Relaxed structures: TiMoN2

Superlattices of TiMoN2 and ZrMoN2 were built with (10-10) interfaces. Each has n planes of Ti and then n of Zr, and n was varied. Each stands free: its atoms and lattice relaxed, so the two kinds of layer share one in-plane lattice. The two pure crystals are given unstrained, in the same structure.

ZrTiMo2N4 (Pmm2), 2 + 2 superlattice, relaxed in LDA (VASP):
{"group": "Pmm2", "cell": {"a": 2.915, "b": 5.425, "c": 10.087}, "sites": [["Mo", "1a", 0, 0, 0.3359], ["Mo", "1a", 0, 0, 0.8311], ["Mo", "1c", 0.5, 0, 0.0798], ["Mo", "1c", 0.5, 0, 0.5875], ["N", "2g", 0, 0.2376, 0.5081], ["N", "2g", 0, 0.2405, 0.992], ["N", "2h", 0.5, 0.2345, 0.2499], ["N", "2h", 0.5, 0.2453, 0.7502], ["Ti", "1b", 0, 0.5, 0.6751], ["Ti", "1d", 0.5, 0.5, 0.9093], ["Zr", "1b", 0, 0.5, 0.1585], ["Zr", "1d", 0.5, 0.5, 0.4224]]}
